Crystal record: TaNb5C5 (Cm)

This crystal was modelled from HfNb5C5 (Cm; itself made from Nb6C5 by substitution) by replacing Hf by Ta.

Method
The geometry is from PBE (VASP, 520 eV cutoff) under symmetry constraints. Values from the machine-learned potential PET-OMat-S follow a separate relaxation.

Computing times, on virtual CPUs of a shared server
Method | k-points | One run
PBE (VASP) | 7×7×6 | not given
SCAN (GPAW) | 7×7×6 | 4.9 min on 8 CPUs
PET-OMat-S | n/a | under 1 s on 1 CPU
One run is the wall time to compute the 11-atom cell from scratch, at fixed geometry with those k-points, plus any analysis of its bands, orbitals and charges, which differs between methods.

The density of states is a broadened average over interpolated bands, and can be 20% or more from the value at the Fermi level itself. The formation energy's elemental references include diamond-cubic C.

Structure
The crystal is monoclinic (Cm). Its primitive cell in extended XYZ format, in Å:
11
Lattice="2.7456 -4.7506 -0.0016 2.7456 4.7506 -0.0016 -1.8474 0 5.1564" pbc="T T T"
C 1.812 0 2.58
C 0.897 -1.558 5.15
C 0.897 1.558 5.15
C 1.828 -3.176 2.579
C 1.828 3.176 2.579
Nb 3.549 0 1.362
Nb 2.692 1.675 3.846
Nb 0.955 1.682 1.306
Nb 0.955 -1.682 1.306
Nb 2.692 -1.675 3.846
Ta 0.088 0 3.794

Stability
At 0 K, PET-OMat-S finds no imaginary vibration at the zone centre.

Properties
Method | Formation energy (eV/atom) | Volume per atom (Å³) | Bulk modulus (GPa) | Density of states within 0.4 eV of E_F (states/eV per atom)
PBE | −0.694 | 12.23 | n/a | 0.35
PET-OMat-S | −0.607 | 12.38 | 235 | n/a

It has no band gap in PBE, and the states at the Fermi level are mainly Nb d.